Computed properties of KClF6 (R-3)

The starting structure is a calculated one from the Alexandria database (agm002209957).

Structure relaxed by r2SCAN in our DFT code. Also run on that structure: the hybrid HSE06 (VASP). Relaxed separately: PBEsol (our DFT code).

Computing times, on virtual CPUs of a shared AMD EPYC server
Method | k-points | One run
r2SCAN (our DFT code) | 6×6×6 | 31 s on 1 CPU
PBEsol (our DFT code) | 6×6×6 | 17 s on 1 CPU
r2SCAN+D3(BJ) (our DFT code) | 6×6×6 | 16 s on 1 CPU
MGGAC (VASP) | 6×6×6 | not given
HISS (our DFT code) | 3×3×3 | 26 s on 1 CPU
HSE06 (VASP) | 3×3×3 | not given
HSE06+BSE (VASP) | 6×6×6 | not given
One run is the wall time to compute the 8-atom cell from scratch, at fixed geometry with those k-points, plus any analysis of its bands, orbitals and charges, which differs between methods. The time of a method with +BSE in its name includes its semilocal bands and screening, but not the run whose gap it borrows.

The crystal is trigonal (R-3). Its primitive cell in POSCAR format:
KClF6
1.0
3.7011 2.1368 -2.3688
0 -4.2737 -2.3688
-3.7011 2.1368 -2.3688
F Cl K
6 1 1
Direct
0.285 0.5717 0.1968
0.715 0.4283 0.8032
0.5717 0.1968 0.285
0.4283 0.8032 0.715
0.1968 0.285 0.5717
0.8032 0.715 0.4283
0.5 0.5 0.5
0 0 0

Cl has 6 F at 1.80 Å.

Property | Method and value
Band gap (eV) | r2SCAN gives 3.57, HSE06 gives 4.45, PBEsol gives 3.35
Formation energy (eV/atom) | r2SCAN gives −1.269, PBEsol gives −1.284
Volume per atom (Å³) | r2SCAN gives 14.05, PBEsol gives 14.75
Mean static permittivity | r2SCAN gives 11.1, PBEsol gives 13.4
Bulk modulus (GPa) | PBEsol gives 13
Harmonic-mean hole mass (m_e) | r2SCAN gives 4.07, PBEsol gives 3.64

In r2SCAN the gap is nearly direct; the valence edge is mainly F p; the conduction edge is mainly Cl p and F p. Local-orbital LDA in the program CP2K disagrees on the volume per atom, giving 12.63 Å³. Excitons were added by the Bethe-Salpeter equation (HSE06+BSE, in VASP), on PBEsol bands moved rigidly to the gap of HSE06. In tests, such excitons' binding energies lay up to 35% above those of published calculations. The ions are held still. In a polar crystal their screening weakens the real binding, at times severalfold if it is well under 1 eV. HSE06's gap is often 1 to 3 eV too narrow in a wide-gap crystal, and about 1 eV in a thin film, which puts the excitons too low by as much, and an index up to 15% too high. In HSE06+BSE, the lowest direct exciton's binding energy is 2.80 eV and the lowest bright exciton's energy is 2.56 eV. The binding energy counts from the smallest direct gap, and that exciton is dark or weak.

At 0 K, r2SCAN finds no imaginary vibration at the zone centre, though PBEsol in the program VASP finds it unstable against strain. The machine-learned potential SevenNet-l3i5 relaxes the crystal into a higher symmetry, or very nearly so.